Fe7Pd9 (I4/mmm)

This crystal was derived from Mn7Pd9 (I4/mmm) by replacing Mn by Fe.

The geometry is from r2SCAN (500 eV cutoff) under symmetry constraints. Values from the hybrid HSE06 follow a separate relaxation.

Computing times, on virtual CPUs of a shared AMD EPYC server
Method | k-points | One run
r2SCAN | 6×6×6 | 2.4 min on 2 CPUs
r2SCAN (second run) | 6×6×6 | 75 s on 2 CPUs
HSE06 | 6×6×6 | 2 min on 16 CPUs
HISS | 6×6×6 | 1.9 min on 16 CPUs
One run is the wall time to compute the 16-atom cell from scratch, at fixed geometry with those k-points, plus any analysis of its bands, orbitals and charges, which differs between methods.

r2SCAN tends to overstate a metal's moments. HSE06 tends to make a metal's bands too wide and its moments too large, so a GGA is often nearer to measurement. The density of states is a broadened average over interpolated bands, and can be 20% or more from the value at the Fermi level itself. Bulk Fe7Pd9 was computed with one antiparallel order, which can lower its symmetry. At its relaxed geometry under PBEsol, the parallel order ends about 190 meV per magnetic atom lower, so the moment, gap and stability given are not the ground state's.

Property | Method and value
Formation energy (eV/atom) | r2SCAN gives −0.039, HSE06 gives −0.398
Spin moment per atom (μB) | r2SCAN gives 0.28, HSE06 gives 0.25
Volume per atom (Å³) | r2SCAN gives 14.09, HSE06 gives 14.69
Density of states within 0.4 eV of E_F (states/eV per atom) | r2SCAN gives 0.94, HSE06 gives 0.20

It has no band gap in r2SCAN, and the states at the Fermi level are mainly Fe d. It has none in HSE06 or HISS either. PBEsol in a DFT program disagrees on the density of states within 0.4 eV of E_F, giving 1.50 states/eV per atom. The machine-learned potential MACE-MPA-0 has no result, as it relaxes the crystal to another structure.

At 0 K, PBEsol in a DFT program finds no imaginary vibration at the zone centre.

The crystal is tetragonal (I4/mmm). Its primitive cell in extended XYZ format, in Å:
16
Lattice="-4.0175 4.0175 3.4919 4.0175 -4.0175 3.4919 4.0175 4.0175 -3.4919" pbc="T T T"
Fe 0 0 0
Fe 0 4.018 0
Fe 4.018 0 0
Fe 2.1 2.1 0
Fe 1.918 1.918 3.492
Fe 1.918 -1.918 3.492
Fe -1.918 1.918 3.492
Pd 0 0 3.492
Pd 0 2.041 1.642
Pd 4.018 1.976 1.85
Pd 5.994 0 1.642
Pd -1.976 4.018 1.85
Pd 0 5.994 1.642
Pd 4.018 -1.976 1.85
Pd 2.041 0 1.642
Pd 1.976 4.018 1.85